Relaxed structures from a DFT study of In on Ge's site in GeTe (R3m)

They can include metastable forms and reference structures, such as a clean host or a free molecule. Learned potentials proposed many of the starting structures, and made any amorphous part.

A periodic cell (Ge24InTe25, charge +1), relaxed in DD-RSH-CAM:
50
Lattice="0 0 -10.8076 10.4285 6.0209 -3.6025 0 -12.0418 -3.6025" pbc="T T T"
Ge 8.295 -4.862 -14.448
Ge 10.396 -1.173 -14.437
Te 2.115 -6.015 -12.956
Te 0.048 -9.526 -12.925
Te 6.252 -6.019 -12.931
Te 4.195 -2.4 -12.928
Te 8.37 -2.414 -12.935
Te 6.27 1.203 -12.927
Te 8.301 4.794 -12.917
Ge 6.198 -3.593 -10.864
Ge 4.205 -0.006 -10.861
Ge 8.337 -0.015 -10.876
Ge 4.157 -7.258 -10.841
Ge 2.073 -3.609 -10.843
Ge 6.215 3.587 -10.819
Ge 10.365 3.596 -10.844
Te 8.352 -4.796 -9.351
Te 6.277 -1.179 -9.353
Te 2.092 -8.422 -9.296
Te 0.02 -4.787 -9.309
Te 4.18 -4.801 -9.316
Te 2.204 -1.217 -9.324
Te 4.179 2.412 -9.308
Te 8.341 2.404 -9.328
Ge 0.002 -9.627 -7.269
Ge 10.416 1.144 -7.26
Ge 8.343 4.818 -7.3
Ge 2.065 -6.016 -7.235
Ge 6.194 -6.027 -7.23
Ge 4.182 -2.452 -7.233
Ge 8.339 -2.423 -7.239
Ge 2.071 1.194 -7.194
Ge 6.225 1.206 -7.239
Te 0.019 -7.21 -5.718
Te 4.177 -7.214 -5.722
Te 2.095 -3.589 -5.732
Te 6.293 -3.611 -5.704
Te 0.001 0.001 -5.704
Te 4.184 0.001 -5.694
Te 8.362 0.002 -5.713
Te 6.264 3.617 -5.715
Ge 2.099 -8.398 -3.654
Ge 4.155 -4.817 -3.673
Ge 2.091 -1.204 -3.669
Ge 4.226 2.439 -3.711
Ge 6.253 -1.226 -3.632
Ge 8.308 2.358 -3.629
Te 0.022 -2.407 -2.149
Te 2.074 1.197 -2.132
In 0.017 0.011 -0.066
